In2AlGaO6 (Pm)

This crystal was modelled from InAlO3 (R3m; itself made from Al2O3 by substitution) by replacing 50% of the Al by Ga in an ordered pattern.

How was it computed?
PBE: plane-wave DFT, gave the structure
HSE06+D3(BJ)-ATM: hybrid DFT, at the PBE geometry
MACE-MPA-0: machine-learned potential, relaxed for itself
r2SCAN: meta-GGA DFT, relaxed for itself

Computing times, on virtual CPUs of a shared Intel Xeon (Granite Rapids) server
Method | k-points | One run
PBE | 7×5×4 | 97 s on 1 CPU
r2SCAN | 7×5×4 | 40 s on 1 CPU
HSE06+D3(BJ)-ATM | 4×3×2 | 1.7 min on 1 CPU
MACE-MPA-0 | n/a | under 1 s on 1 CPU
One run is the wall time to compute the 10-atom cell from scratch, at fixed geometry with those k-points, plus any analysis of its bands, orbitals and charges, which differs between methods.

Where are the atoms?
The crystal is monoclinic (Pm). Its primitive cell in fractional coordinates:
a, b, c = 3.313, 5.742, 6.391 Å; α, β, γ = 107.42°, 90°, 90°
O 0 0.0391 0.0846
O 0.5 0.5184 0.0856
O 0.5 0.0867 0.7663
O 0 0.5877 0.7577
O 0 0.804 0.4047
O 0.5 0.2972 0.4001
Ga 0 0.6949 0.0802
Al 0.5 0.1928 0.0819
In 0 0.1936 0.5815
In 0.5 0.6916 0.5754

Al has 5 O at 1.86 to 1.94 Å; In has 6 O at 2.18 to 2.23 Å; Ga has 5 O at 1.95 to 1.98 Å.

What does the calculation predict?
Property | PBE | HSE06+D3(BJ)-ATM | MACE-MPA-0 | r2SCAN
Band gap (eV) | 1.60 | 3.22 | n/a | 2.46
Formation energy (eV/atom) | −1.951 | n/a | −2.140 | −2.246
Volume per atom (Å³) | 11.60 | n/a | 11.60 | 11.18
Bulk modulus (GPa) | 175 | n/a | 167 | 202
Harmonic-mean electron mass (m_e) | 0.218 | n/a | n/a | 0.256
Shear modulus (GPa) | 78 | n/a | 75 | 88

In PBE the gap is indirect; the valence edge is mainly O p; the conduction edge is mainly In s and O s.

What is known of its stability?
At 0 K, PBE finds no imaginary vibration at the zone centre.